Relaxed structures: Ba2Pd4AuSb3

In Ba2Pd4AuSb3, every Sb atom was replaced by P or Bi. Each began in the structure of Ba2Pd4AuSb3, and the atoms and the lattice relaxed within its symmetry.

Ba2Pd4AuSb3 (P-4m2), relaxed in optPBE-vdW (VASP):
{"group": "P-4m2", "cell": {"a": 4.802, "c": 10.724}, "sites": [["Au", "1c", 0.5, 0.5, 0.5], ["Ba", "2g", 0, 0.5, 0.2539], ["Pd", "1a", 0, 0, 0], ["Pd", "1b", 0.5, 0.5, 0], ["Pd", "2g", 0, 0.5, 0.6265], ["Sb", "1d", 0, 0, 0.5], ["Sb", "2g", 0, 0.5, 0.8771]]}

Ba2Pd4AuSb3 (P-4m2), relaxed in AM05 (VASP):
{"group": "P-4m2", "cell": {"a": 4.67, "c": 10.608}, "sites": [["Au", "1c", 0.5, 0.5, 0.5], ["Ba", "2g", 0, 0.5, 0.2546], ["Pd", "1a", 0, 0, 0], ["Pd", "1b", 0.5, 0.5, 0], ["Pd", "2g", 0, 0.5, 0.627], ["Sb", "1d", 0, 0, 0.5], ["Sb", "2g", 0, 0.5, 0.8759]]}

Ba2Pd4AuSb3 (P-4m2), relaxed in r2SCAN+SOC (our DFT code):
{"group": "P-4m2", "cell": {"a": 4.75, "c": 10.611}, "sites": [["Au", "1c", 0.5, 0.5, 0.5], ["Ba", "2g", 0, 0.5, 0.2537], ["Pd", "1a", 0, 0, 0], ["Pd", "1b", 0.5, 0.5, 0], ["Pd", "2g", 0, 0.5, 0.6241], ["Sb", "1d", 0, 0, 0.5], ["Sb", "2g", 0, 0.5, 0.8766]]}

Ba2Pd4AuSb3 (P-4m2), relaxed in HSE06 (our DFT code):
{"group": "P-4m2", "cell": {"a": 4.739, "c": 10.616}, "sites": [["Au", "1c", 0.5, 0.5, 0.5], ["Ba", "2g", 0, 0.5, 0.254], ["Pd", "1a", 0, 0, 0], ["Pd", "1b", 0.5, 0.5, 0], ["Pd", "2g", 0, 0.5, 0.6268], ["Sb", "1d", 0, 0, 0.5], ["Sb", "2g", 0, 0.5, 0.8788]]}

Ba2Pd4AuP3 (P-4m2), unstable to distortion according to a learned potential, relaxed in PBEsol (our DFT code):
{"group": "P-4m2", "cell": {"a": 4.382, "c": 10.041}, "sites": [["Au", "1c", 0.5, 0.5, 0.5], ["Ba", "2g", 0, 0.5, 0.2536], ["P", "1d", 0, 0, 0.5], ["P", "2g", 0, 0.5, 0.8826], ["Pd", "1a", 0, 0, 0], ["Pd", "1b", 0.5, 0.5, 0], ["Pd", "2g", 0, 0.5, 0.6464]]}

Ba2Pd4AuP3 (P-4m2), unstable to distortion according to a learned potential, relaxed in optPBE-vdW (VASP):
{"group": "P-4m2", "cell": {"a": 4.515, "c": 10.134}, "sites": [["Au", "1c", 0.5, 0.5, 0.5], ["Ba", "2g", 0, 0.5, 0.2533], ["P", "1d", 0, 0, 0.5], ["P", "2g", 0, 0.5, 0.8843], ["Pd", "1a", 0, 0, 0], ["Pd", "1b", 0.5, 0.5, 0], ["Pd", "2g", 0, 0.5, 0.6465]]}

Ba2Pd4AuP3 (P-4m2), unstable to distortion according to a learned potential, relaxed in AM05 (VASP):
{"group": "P-4m2", "cell": {"a": 4.376, "c": 10.045}, "sites": [["Au", "1c", 0.5, 0.5, 0.5], ["Ba", "2g", 0, 0.5, 0.2536], ["P", "1d", 0, 0, 0.5], ["P", "2g", 0, 0.5, 0.8826], ["Pd", "1a", 0, 0, 0], ["Pd", "1b", 0.5, 0.5, 0], ["Pd", "2g", 0, 0.5, 0.6464]]}

Ba2Pd4AuP3 (P-4m2), unstable to distortion according to a learned potential, relaxed in HSE06 (our DFT code):
{"group": "P-4m2", "cell": {"a": 4.436, "c": 10.082}, "sites": [["Au", "1c", 0.5, 0.5, 0.5], ["Ba", "2g", 0, 0.5, 0.2545], ["P", "1d", 0, 0, 0.5], ["P", "2g", 0, 0.5, 0.888], ["Pd", "1a", 0, 0, 0], ["Pd", "1b", 0.5, 0.5, 0], ["Pd", "2g", 0, 0.5, 0.6506]]}

Ba2Pd4AuBi3 (P-4m2), unstable to distortion according to a learned potential, relaxed in PBEsol (our DFT code):
{"group": "P-4m2", "cell": {"a": 4.8, "c": 10.7}, "sites": [["Au", "1c", 0.5, 0.5, 0.5], ["Ba", "2g", 0, 0.5, 0.2546], ["Bi", "1d", 0, 0, 0.5], ["Bi", "2g", 0, 0.5, 0.8753], ["Pd", "1a", 0, 0, 0], ["Pd", "1b", 0.5, 0.5, 0], ["Pd", "2g", 0, 0.5, 0.6217]]}

Ba2Pd4AuBi3 (P-4m2), unstable to distortion according to a learned potential, relaxed in optPBE-vdW (VASP):
{"group": "P-4m2", "cell": {"a": 4.94, "c": 10.811}, "sites": [["Au", "1c", 0.5, 0.5, 0.5], ["Ba", "2g", 0, 0.5, 0.254], ["Bi", "1d", 0, 0, 0.5], ["Bi", "2g", 0, 0.5, 0.8766], ["Pd", "1a", 0, 0, 0], ["Pd", "1b", 0.5, 0.5, 0], ["Pd", "2g", 0, 0.5, 0.6206]]}

Ba2Pd4AuBi3 (P-4m2), unstable to distortion according to a learned potential, relaxed in AM05 (VASP):
{"group": "P-4m2", "cell": {"a": 4.803, "c": 10.701}, "sites": [["Au", "1c", 0.5, 0.5, 0.5], ["Ba", "2g", 0, 0.5, 0.2547], ["Bi", "1d", 0, 0, 0.5], ["Bi", "2g", 0, 0.5, 0.8755], ["Pd", "1a", 0, 0, 0], ["Pd", "1b", 0.5, 0.5, 0], ["Pd", "2g", 0, 0.5, 0.6216]]}

Ba2Pd4AuBi3 (P-4m2), unstable to distortion according to a learned potential, relaxed in r2SCAN+SOC (our DFT code):
{"group": "P-4m2", "cell": {"a": 4.885, "c": 10.683}, "sites": [["Au", "1c", 0.5, 0.5, 0.5], ["Ba", "2g", 0, 0.5, 0.2538], ["Bi", "1d", 0, 0, 0.5], ["Bi", "2g", 0, 0.5, 0.8758], ["Pd", "1a", 0, 0, 0], ["Pd", "1b", 0.5, 0.5, 0], ["Pd", "2g", 0, 0.5, 0.6183]]}

Ba2Pd4AuBi3 (P-4m2), unstable to distortion according to a learned potential, relaxed in HSE06 (our DFT code):
{"group": "P-4m2", "cell": {"a": 4.865, "c": 10.738}, "sites": [["Au", "1c", 0.5, 0.5, 0.5], ["Ba", "2g", 0, 0.5, 0.2543], ["Bi", "1d", 0, 0, 0.5], ["Bi", "2g", 0, 0.5, 0.878], ["Pd", "1a", 0, 0, 0], ["Pd", "1b", 0.5, 0.5, 0], ["Pd", "2g", 0, 0.5, 0.6218]]}

Ba2Pd4AuBi3 (P-4m2), held on the lattice of Ba2Pd4AuSb3, relaxed in r2SCAN (our DFT code):
{"group": "P-4m2", "cell": {"a": 4.753, "c": 10.614}, "sites": [["Au", "1c", 0.5, 0.5, 0.5], ["Ba", "2g", 0, 0.5, 0.2538], ["Bi", "1d", 0, 0, 0.5], ["Bi", "2g", 0, 0.5, 0.8744], ["Pd", "1a", 0, 0, 0], ["Pd", "1b", 0.5, 0.5, 0], ["Pd", "2g", 0, 0.5, 0.6226]]}

Ba2Pd4AuBi3 (P-4m2), held on the lattice of Ba2Pd4AuSb3, relaxed in PBEsol (our DFT code):
{"group": "P-4m2", "cell": {"a": 4.672, "c": 10.606}, "sites": [["Au", "1c", 0.5, 0.5, 0.5], ["Ba", "2g", 0, 0.5, 0.2545], ["Bi", "1d", 0, 0, 0.5], ["Bi", "2g", 0, 0.5, 0.8732], ["Pd", "1a", 0, 0, 0], ["Pd", "1b", 0.5, 0.5, 0], ["Pd", "2g", 0, 0.5, 0.6248]]}

Ba2Pd4AuBi3 (P-4m2), held on the lattice of Ba2Pd4AuSb3, relaxed in optPBE-vdW (VASP):
{"group": "P-4m2", "cell": {"a": 4.802, "c": 10.724}, "sites": [["Au", "1c", 0.5, 0.5, 0.5], ["Ba", "2g", 0, 0.5, 0.2538], ["Bi", "1d", 0, 0, 0.5], ["Bi", "2g", 0, 0.5, 0.8746], ["Pd", "1a", 0, 0, 0], ["Pd", "1b", 0.5, 0.5, 0], ["Pd", "2g", 0, 0.5, 0.6239]]}

Ba2Pd4AuBi3 (P-4m2), held on the lattice of Ba2Pd4AuSb3, relaxed in AM05 (VASP):
{"group": "P-4m2", "cell": {"a": 4.67, "c": 10.608}, "sites": [["Au", "1c", 0.5, 0.5, 0.5], ["Ba", "2g", 0, 0.5, 0.2547], ["Bi", "1d", 0, 0, 0.5], ["Bi", "2g", 0, 0.5, 0.8733], ["Pd", "1a", 0, 0, 0], ["Pd", "1b", 0.5, 0.5, 0], ["Pd", "2g", 0, 0.5, 0.6249]]}

Ba2Pd4AuBi3 (P-4m2), held on the lattice of Ba2Pd4AuSb3, relaxed in HSE06 (our DFT code):
{"group": "P-4m2", "cell": {"a": 4.739, "c": 10.616}, "sites": [["Au", "1c", 0.5, 0.5, 0.5], ["Ba", "2g", 0, 0.5, 0.254], ["Bi", "1d", 0, 0, 0.5], ["Bi", "2g", 0, 0.5, 0.8759], ["Pd", "1a", 0, 0, 0], ["Pd", "1b", 0.5, 0.5, 0], ["Pd", "2g", 0, 0.5, 0.6245]]}
